Trigonal MgBe2ZnS4 from first principles

This crystal was built from MgCd2ZnS4 (P3m1; itself made from CdS by substitution) by replacing Cd by Be.

We optimised the atoms and lattice with plane-wave PBEsol in our DFT code, keeping the symmetry. We then ran the hybrid HSE06 (VASP) on the result. For comparison we relaxed it with the machine-learned potential PET-OMAD-S.

Computing times, on virtual CPUs of a shared Intel Xeon (Granite Rapids) server
Method | k-points | One run
PBEsol (our DFT code) | 8×8×2 | 24 s on 1 CPU
HSE06 (VASP) | 4×4×1 | not given
PET-OMAD-S | n/a | under 1 s on 1 CPU
One run is the wall time to compute the 8-atom cell from scratch, at fixed geometry with those k-points, plus any analysis of its bands, orbitals and charges, which differs between methods.

The HSE06 k-mesh misses a band edge, which was reached by a step of 0.17 eV along the PBEsol bands. The formation energy's elemental references include the S8 molecule.

{"space_group": "P3m1 (No. 156)", "abc_angstrom": [3.633, 3.633, 12.179], "angles": [90, 90, 120], "sites": [["Mg", "1a", 0, 0, 0.9944], ["S", "1b", 0.3333, 0.6667, 0.458], ["S", "1a", 0, 0, 0.1941], ["S", "1b", 0.3333, 0.6667, 0.9073], ["S", "1a", 0, 0, 0.6834], ["Zn", "1b", 0.3333, 0.6667, 0.269], ["Be", "1b", 0.3333, 0.6667, 0.7365], ["Be", "1a", 0, 0, 0.5113]]}

At 0 K, PBEsol finds no imaginary vibration at the zone centre.

Band gap (eV): PBEsol gives 3.10, HSE06 gives 4.41
Formation energy (eV/atom): PBEsol gives −1.033, PET-OMAD-S gives −1.035
Volume per atom (Å³): PBEsol gives 17.40, PET-OMAD-S gives 17.40
Mean static permittivity: PBEsol gives 8.0
Bulk modulus (GPa): PBEsol gives 78, PET-OMAD-S gives 77
Harmonic-mean electron mass (m_e): PBEsol gives 0.285

In PBEsol the gap is direct; the valence edge is mainly S p; the conduction edge is mainly Zn s and S s.